Hexagonal Au2B from first principles

This crystal was derived from Pt2B (P63/mmc) by replacing Pt by Au.

The DFT code relaxed the cell in r2SCAN, with the DFT code's soft PAW datasets, plane waves to 500 eV, Gaussian smearing of 0.1 eV. A copy was also relaxed with the hybrid HSE06.

Computing times, on virtual CPUs of a shared AMD EPYC server
Method | k-points | One run
r2SCAN | 15×15×4 | 37 s on 1 CPU
r2SCAN+SOC | 15×15×4 | 80 s on 1 CPU
HSE06 | 12×12×3 | 32 s on 4 CPUs
One run is the wall time to compute the 6-atom cell from scratch, at fixed geometry with those k-points, plus any analysis of its bands, orbitals and charges, which differs between methods.

The plasma energy is the unscreened one, from the bands' slopes on the Fermi surface, which was sampled on a fine grid of its own, and not on the k-mesh. It is not the plasmon's energy, which is shifted by transitions between bands. Among metals that have been measured, Drude fits to optical data mostly come within 10% of such values for simple and noble metals. They are up to about 40% lower for transition metals and their compounds, and lower still for strongly correlated ones. The mean over directions is a root mean square. Spin-orbit coupling can matter with Au: in tests on metals with 5d elements, it lowered the plasma energy by 5% typically and 17% at most. The resistivity is only the part that phonons cause in a perfect, ordered crystal, by the Boltzmann equation with harmonic phonons and no thermal expansion. In tests, half of 74 compounds measured 1.1 to 2 times r2SCAN's value, or 1.2 to 2.1 times PBEsol's, in part from their defects. A quarter measured more, carbides often several times as much, and a few about a third less than was computed. Spin-orbit coupling is left out, and can matter with Au: in tests with Ta, W, Re, Ir and Pt, leaving it out put the resistivity 4 to 36% low. The mean over directions is the inverse of the mean conductivity, and is near a polycrystal's value. HSE06 tends to make a metal's bands too wide and its moments too large, so a GGA is often nearer to measurement.

The crystal is hexagonal (P63/mmc). Its primitive cell in POSCAR format:
Au2B
1.0
3.152 0 0
-1.576 2.7297 0
0 0 10.0887
B Au
2 4
Direct
0.3333 0.6667 0.25
0.6667 0.3333 0.75
0.3333 0.6667 0.6126
0.6667 0.3333 0.3874
0.6667 0.3333 0.1126
0.3333 0.6667 0.8874

Formation energy (eV/atom): r2SCAN gives 0.522, HSE06 gives 0.574
Volume per atom (Å³): r2SCAN gives 14.47, HSE06 gives 14.33
Resistivity from phonons at 300 K (mean over directions), in μΩ cm: r2SCAN gives 15.9
Drude plasma energy (mean over directions), in eV: r2SCAN gives 6.79

It has no band gap in r2SCAN. It has none in HSE06 either.

At 0 K, r2SCAN finds no imaginary vibration in a supercell of 300 atoms, though the machine-learned potential SevenNet-0 finds it unstable, with imaginary vibration in a supercell of 24 atoms (down to 57i cm⁻¹). In r2SCAN it is unstable against its elements.